Relaxed structures: PbTe

In PbTe, a fraction x of the Pb atoms was replaced by Sn. Every composition used one cell of 8 atoms with 4 of these sites, and the atoms and the lattice relaxed.

SnPb3Te4 (Pm-3m), relaxed in LDA (Quantum ESPRESSO):
{"group": "Pm-3m", "cell": {"a": 6.335}, "sites": [["Pb", "3d", 0, 0, 0.5], ["Sn", "1b", 0.5, 0.5, 0.5], ["Te", "1a", 0, 0, 0], ["Te", "3c", 0, 0.5, 0.5]]}
